Relaxed structures: CeMn2Ge2

One point defect at a time was put into CeMn2Ge2: Ce-on-Mn antisite; Ge vacancy; Ce vacancy. The perfect cell has 25 atoms. Its lattice was held, and the atoms relaxed.

A neutral Ce-on-Mn antisite in CeMn2Ge2 (I4/mmm), 25-atom cell, spin-polarized, relaxed in PBEsol:
{"group": "I-4", "cell": {"a": 8.8, "c": 10.672}, "sites": [["Ce", "2a", 0, 0, 0], ["Ce", "2c", 0, 0.5, 0.25], ["Ce", "8g", 0.0925, 0.6961, 0.4998], ["Ge", "4e", 0, 0, 0.3816], ["Ge", "8g", 0.0975, 0.7058, 0.8715], ["Ge", "8g", 0.1123, 0.7236, 0.104], ["Mn", "2d", 0, 0.5, 0.75], ["Mn", "8g", 0.0969, 0.2004, 0.2542], ["Mn", "8g", 0.105, 0.1977, 0.7446]]}

A neutral Ge vacancy in CeMn2Ge2 (I4/mmm), 25-atom cell, spin-polarized, relaxed in PBEsol:
{"group": "I4", "cell": {"a": 8.8, "c": 10.672}, "sites": [["Ce", "2a", 0, 0, 0.801], ["Ce", "8c", 0.0981, 0.7044, 0.2988], ["Ge", "2a", 0, 0, 0.4169], ["Ge", "8c", 0.0995, 0.6993, 0.9214], ["Ge", "8c", 0.1017, 0.6997, 0.6779], ["Mn", "4b", 0, 0.5, 0.05], ["Mn", "8c", 0.0964, 0.192, 0.0532], ["Mn", "8c", 0.0982, 0.1998, 0.5496]]}

A neutral Ce vacancy in CeMn2Ge2 (I4/mmm), 25-atom cell, spin-polarized, relaxed in PBEsol (doubtful: the result may have an error that comes from the set-up or the analysis):
{"group": "I4/m", "cell": {"a": 8.8, "c": 10.672}, "sites": [["Ce", "8h", 0.0974, 0.6982, 0.5], ["Ge", "4e", 0, 0, 0.3794], ["Ge", "16i", 0.0972, 0.7068, 0.1216], ["Mn", "4d", 0, 0.5, 0.25], ["Mn", "16i", 0.1003, 0.2007, 0.254]]}
